Relaxed structures: La2Y3ScTe6

One point defect at a time was put into La2Y3ScTe6: La-on-Y antisite (site 1 of 2); La vacancy; La interstitial. The perfect cell has 36 atoms. Its lattice was held, and the atoms relaxed.

La2Y3ScTe6 (P-1), relaxed in r2SCAN+D3(BJ):
{"group": "P-1", "cell": {"a": 4.356, "b": 8.823, "c": 9.805, "alpha": 77.01, "beta": 77.16, "gamma": 90.0}, "sites": [["La", "2i", 0.3323, 0.1654, 0.3354], ["Sc", "1c", 0, 0.5, 0], ["Te", "2i", 0.1595, 0.5681, 0.6812], ["Te", "2i", 0.1618, 0.0932, 0.6765], ["Te", "2i", 0.494, 0.7374, 0.0121], ["Y", "1a", 0, 0, 0], ["Y", "2i", 0.3254, 0.6632, 0.349]]}

A neutral La-on-Y antisite (site 1 of 2) in La2Y3ScTe6 (P-1), 36-atom cell, relaxed in r2SCAN:
{"group": "P-1", "cell": {"a": 9.896, "b": 11.648, "c": 11.648, "alpha": 111.27, "beta": 94.54, "gamma": 114.89}, "sites": [["La", "1a", 0, 0, 0], ["La", "2i", 0.1649, 0.0541, 0.3879], ["La", "2i", 0.1651, 0.7222, 0.0565], ["La", "2i", 0.1676, 0.3916, 0.7195], ["Sc", "1h", 0.5, 0.5, 0.5], ["Sc", "2i", 0.4919, 0.1657, 0.1668], ["Te", "2i", 0.0926, 0.5266, 0.2023], ["Te", "2i", 0.0932, 0.8598, 0.5354], ["Te", "2i", 0.0974, 0.2004, 0.8645], ["Te", "2i", 0.2626, 0.5961, 0.5804], ["Te", "2i", 0.2678, 0.2671, 0.2552], ["Te", "2i", 0.2701, 0.9231, 0.9114], ["Te", "2i", 0.4311, 0.3158, 0.6369], ["Te", "2i", 0.4314, 0.6503, 0.971], ["Te", "2i", 0.4316, 0.9842, 0.3043], ["Y", "2i", 0.0016, 0.3323, 0.3322], ["Y", "2i", 0.3356, 0.4517, 0.1062], ["Y", "2i", 0.3358, 0.1179, 0.7721], ["Y", "2i", 0.3364, 0.7866, 0.4376]]}

A neutral La-on-Y antisite (site 1 of 2) in La2Y3ScTe6 (P-1), 36-atom cell, relaxed in PBEsol:
{"group": "P-1", "cell": {"a": 9.762, "b": 11.465, "c": 11.465, "alpha": 111.36, "beta": 114.76, "gamma": 94.53}, "sites": [["La", "1a", 0, 0, 0], ["La", "2i", 0.1661, 0.3877, 0.0556], ["La", "2i", 0.1662, 0.0556, 0.7233], ["La", "2i", 0.1686, 0.7184, 0.3933], ["Sc", "1h", 0.5, 0.5, 0.5], ["Sc", "2i", 0.4925, 0.1669, 0.1672], ["Te", "2i", 0.0927, 0.2016, 0.5274], ["Te", "2i", 0.0933, 0.5347, 0.8605], ["Te", "2i", 0.0967, 0.8636, 0.2008], ["Te", "2i", 0.2645, 0.5796, 0.598], ["Te", "2i", 0.2673, 0.2544, 0.268], ["Te", "2i", 0.2709, 0.9109, 0.9243], ["Te", "2i", 0.4313, 0.9703, 0.6508], ["Te", "2i", 0.4315, 0.6362, 0.3169], ["Te", "2i", 0.432, 0.3031, 0.9856], ["Y", "2i", 0.0009, 0.3332, 0.3332], ["Y", "2i", 0.3366, 0.1053, 0.453], ["Y", "2i", 0.3368, 0.7714, 0.1197], ["Y", "2i", 0.3375, 0.4366, 0.7884]]}

A neutral La vacancy in La2Y3ScTe6 (P-1), 36-atom cell, relaxed in r2SCAN:
35
Lattice="-2.0385 -4.3831 8.6354 9.6152 -6.5746 -0.0108 9.6152 6.5746 -0.0108" pbc="T T T"
Te 12.533 -2.199 0.801
Te 3.051 -0.006 0.813
Te 12.538 2.208 0.79
La 6.07 -4.376 1.41
La 15.67 -2.197 1.423
Te 9.192 -4.378 2.241
Te 9.112 0.005 2.222
Te 9.188 4.373 2.265
Y 12.25 -4.401 2.89
Y 2.638 -2.187 2.919
Y 12.212 0.011 2.877
Te 5.661 -2.103 3.624
Te 15.247 0.002 3.706
Te 5.656 2.116 3.658
Sc 8.586 -6.55 4.29
Sc 8.581 -2.136 4.31
Sc 8.596 2.1 4.352
Te 11.545 -6.565 4.906
Te 1.928 -4.38 4.911
Te 11.543 -2.203 4.892
Y 4.946 -4.345 5.686
Y 14.557 -2.197 5.724
Y 4.951 -0.029 5.754
Te 7.998 -8.768 6.348
Te 8.016 -4.375 6.343
Te 7.99 -0.011 6.389
La 11.156 -4.39 7.214
La 1.511 -2.178 7.19
La 11.118 -0.004 7.163
Te 14.292 -4.39 7.818
Te 4.624 -6.481 7.877
Te 4.616 -2.287 7.909
Y 7.564 -6.563 8.623
Y -1.996 -4.392 8.634
Y 7.567 -2.196 8.605

A neutral La vacancy in La2Y3ScTe6 (P-1), 36-atom cell, relaxed in PBEsol:
35
Lattice="-2.0034 -4.3094 8.5276 9.4692 -6.4639 -0.006 9.4694 6.4641 -0.006" pbc="T T T"
Y 0.075 -0.008 0.024
Te 12.356 -2.158 0.797
Te 3.07 -0.006 0.818
Te 12.36 2.169 0.787
La 5.995 -4.292 1.398
La 15.45 -2.172 1.428
Te 9.067 -4.299 2.224
Te 8.949 0.003 2.202
Te 9.064 4.298 2.248
Y 12.083 -4.322 2.868
Y 2.616 -2.15 2.889
Y 12.02 0.009 2.852
Te 5.601 -2.021 3.546
Te 5.583 2.041 3.612
Te 15.018 0.007 3.661
Sc 8.45 -6.448 4.239
Sc 8.453 -2.127 4.261
Sc 8.458 2.107 4.287
Te 11.355 -2.163 4.841
Te 11.348 -6.455 4.85
Te 1.884 -4.306 4.852
Y 4.87 -4.24 5.592
Y 14.323 -2.164 5.647
Y 4.843 -0.062 5.706
Te 7.865 -8.623 6.27
Te 7.889 -4.301 6.26
Te 7.858 -0.004 6.298
La 10.979 -4.313 7.122
La 1.477 -2.145 7.101
La 10.94 -0.003 7.082
Te 14.086 -4.32 7.738
Te 4.546 -6.349 7.778
Te 4.532 -2.291 7.855
Y 7.456 -6.452 8.502
Y 7.458 -2.158 8.503

A neutral La interstitial in La2Y3ScTe6 (P-1), 36-atom cell, relaxed in r2SCAN:
37
Lattice="-2.0385 -4.3831 8.6354 9.6152 -6.5746 -0.0108 9.6152 6.5746 -0.0108" pbc="T T T"
Y 9.511 2.266 0.074
Te 12.403 2.087 0.775
Te 12.525 -2.148 0.903
Te 2.943 0.045 0.892
La 5.794 -4.135 1.427
La 15.597 -2.416 1.449
La 6.06 0.029 1.493
Sc 7.78 -6.39 1.982
Te 9.276 -4.111 2.248
Te 9.175 -0.003 2.268
Te 9.202 4.331 2.327
Y 2.698 -2.277 2.861
Y 12.378 -4.341 3.009
Y 12.181 0.027 2.998
Te 15.176 -0.028 3.69
Te 5.676 -2.117 3.821
Te 5.719 2.164 3.872
Sc 8.639 2.187 4.348
Sc 8.645 -2.177 4.364
La 8.738 -6.626 4.803
Te 11.877 -6.627 4.947
Te 1.93 -4.351 5.016
Te 11.557 -2.189 4.99
Y 4.954 -4.404 5.702
Y 14.522 -2.179 5.798
Y 5.123 0.028 5.921
Te 8.161 -0.139 6.26
Te 7.97 -4.119 6.491
Te 7.917 -9.027 6.61
La 11.147 -4.458 7.203
La 1.457 -2.117 7.276
La 11.195 -0.02 7.312
Te 4.6 -2.266 7.805
Te 4.725 -6.505 7.855
Te 14.308 -4.367 7.995
Y 7.78 1.744 8.421
Y 7.691 -6.458 8.465

A neutral La interstitial in La2Y3ScTe6 (P-1), 36-atom cell, relaxed in PBEsol:
37
Lattice="-2.0034 -4.3094 8.5276 9.4692 -6.4639 -0.006 9.4694 6.4641 -0.006" pbc="T T T"
Y 9.367 2.212 0.07
Te 12.237 2.075 0.767
Te 12.329 -2.125 0.88
Te 2.908 0.059 0.904
La 5.739 -4.07 1.441
La 15.358 -2.372 1.426
La 5.984 0.017 1.478
Sc 7.664 -6.317 1.945
Te 9.181 -4.083 2.166
Te 9.037 0.024 2.273
Te 9.07 4.217 2.328
Y 2.666 -2.224 2.845
Y 12.213 -4.253 3.009
Y 12.001 0.02 2.95
Te 14.946 -0.037 3.645
Te 5.595 -2.075 3.789
Te 5.672 2.128 3.817
Sc 8.516 -2.167 4.249
Sc 8.53 2.144 4.391
La 8.594 -6.512 4.717
Te 11.683 -6.516 4.906
Te 1.921 -4.278 4.944
Te 11.354 -2.134 4.941
Y 4.89 -4.341 5.637
Y 14.283 -2.149 5.709
Y 5.038 0.041 5.845
Te 8.027 -0.176 6.181
Te 7.86 -4.042 6.389
Te 7.773 -8.837 6.565
La 10.974 -4.374 7.116
La 1.426 -2.108 7.176
La 11.005 0.016 7.214
Te 4.521 -2.233 7.705
Te 4.631 -6.411 7.758
Te 14.085 -4.276 7.892
Y 7.679 1.715 8.325
Y 7.543 -6.277 8.408

A neutral La interstitial in La2Y3ScTe6 (P-1), 36-atom cell, relaxed in r2SCAN+D3(BJ):
37
Lattice="-2.0257 -4.3562 8.5877 9.5597 -6.5343 -0.0096 9.5597 6.5343 -0.0096" pbc="T T T"
Y 9.453 2.254 0.072
Te 12.335 2.072 0.767
Te 12.456 -2.132 0.903
Te 2.923 0.05 0.89
La 5.768 -4.114 1.429
La 15.513 -2.401 1.442
La 6.024 0.026 1.487
Sc 7.731 -6.356 1.978
Te 9.235 -4.093 2.218
Te 9.121 0 2.255
Te 9.156 4.296 2.322
Y 2.691 -2.265 2.843
Y 12.309 -4.312 2.999
Y 12.107 0.031 2.986
Te 15.083 -0.035 3.677
Te 5.649 -2.102 3.806
Te 5.692 2.15 3.852
Sc 8.597 -2.165 4.322
Sc 8.592 2.168 4.335
La 8.689 -6.58 4.767
Te 11.812 -6.592 4.917
Te 1.917 -4.319 4.991
Te 11.483 -2.172 4.967
Y 4.924 -4.38 5.671
Y 14.431 -2.17 5.769
Y 5.096 0.031 5.894
Te 8.117 -0.141 6.227
Te 7.923 -4.088 6.448
Te 7.867 -8.967 6.574
La 11.08 -4.437 7.158
La 1.444 -2.1 7.237
La 11.133 -0.012 7.275
Te 4.701 -6.469 7.816
Te 4.57 -2.256 7.762
Te 14.22 -4.337 7.952
Y 7.649 -6.407 8.422
Y 7.731 1.735 8.383
